Trigonal Hf2ZrBC2 from first principles

The starting structure is that of HfC (Fm-3m), with 1/3 of the C replaced by B and 1/3 of the Hf replaced by Zr in one ordered arrangement.

VASP relaxed the cell in PBE, with PBE PAW potentials (B, C, Zr_sv, Hf_pv), a 520 eV cutoff, Gaussian smearing of 0.1 eV. A copy was also relaxed with the machine-learned potential PET-OMAD-S.

Computing times, on virtual CPUs of a shared server
Method | k-points | One run
PBE (VASP) | 12×12×4 | 1.7 min on 1 CPU
SCAN (VASP) | 12×12×4 | 2.8 min on 2 CPUs
PET-OMAD-S | n/a | under 1 s on 1 CPU
One run is the wall time to compute the 6-atom cell from scratch, at fixed geometry with those k-points, plus any analysis of its bands, orbitals and charges, which differs between methods.

The density of states is a broadened average over interpolated bands, and can be 20% or more from the value at the Fermi level itself. The formation energy's elemental references include diamond-cubic C.

Property | Method and value
Formation energy (eV/atom) | PBE gives −0.806, PET-OMAD-S gives −0.788
Volume per atom (Å³) | PBE gives 13.20, PET-OMAD-S gives 12.90
Bulk modulus (GPa) | PET-OMAD-S gives 202
Density of states at E_F (states/eV per atom) | PBE gives 0.24

It has no band gap in PBE.

At 0 K, PET-OMAD-S finds no imaginary vibration in a supercell of 24 atoms.

The crystal is trigonal (P3m1). Its primitive cell in fractional coordinates:
a, b, c = 3.317, 3.317, 8.314 Å; α, β, γ = 90°, 90°, 120°
B 0.6667 0.3333 0.1692
C 0.3333 0.6667 0.8265
C 0 0 0.5036
Zr 0 0 0.9873
Hf 0.6667 0.3333 0.6658
Hf 0.3333 0.6667 0.3476